Relaxed structures: TaMoAsP

In TaMoAsP, every P atom was replaced by Sb or Bi. Each began in the structure of TaMoAsP, and the atoms and the lattice relaxed within its symmetry.

TaMoAsP (Imm2), relaxed in optPBE-vdW (VASP):
{"group": "Imm2", "cell": {"a": 3.34, "b": 3.408, "c": 11.476}, "sites": [["As", "2b", 0, 0.5, 0.0806], ["Mo", "2b", 0, 0.5, 0.4959], ["P", "2a", 0, 0, 0.8345], ["Ta", "2a", 0, 0, 0.257]]}

TaMoAsSb (Imm2), relaxed in PBEsol (VASP):
{"group": "Imm2", "cell": {"a": 3.444, "b": 3.545, "c": 12.01}, "sites": [["As", "2b", 0, 0.5, 0.0811], ["Mo", "2b", 0, 0.5, 0.5134], ["Sb", "2a", 0, 0, 0.8366], ["Ta", "2a", 0, 0, 0.2369]]}

TaMoAsSb (Imm2), relaxed in optPBE-vdW (VASP):
{"group": "Imm2", "cell": {"a": 3.496, "b": 3.599, "c": 12.238}, "sites": [["As", "2b", 0, 0.5, 0.0814], ["Mo", "2b", 0, 0.5, 0.5135], ["Sb", "2a", 0, 0, 0.8366], ["Ta", "2a", 0, 0, 0.2366]]}

TaMoAsBi (Imm2), unstable to distortion according to a learned potential, relaxed in PBEsol (VASP):
{"group": "Imm2", "cell": {"a": 3.174, "b": 3.992, "c": 12.97}, "sites": [["As", "2b", 0, 0.5, 0.0791], ["Bi", "2a", 0, 0, 0.8393], ["Mo", "2b", 0, 0.5, 0.5418], ["Ta", "2a", 0, 0, 0.2078]]}

TaMoAsBi (Imm2), unstable to distortion according to a learned potential, relaxed in optPBE-vdW (VASP):
{"group": "Imm2", "cell": {"a": 3.222, "b": 4.063, "c": 13.484}, "sites": [["As", "2b", 0, 0.5, 0.0787], ["Bi", "2a", 0, 0, 0.8382], ["Mo", "2b", 0, 0.5, 0.5466], ["Ta", "2a", 0, 0, 0.2045]]}
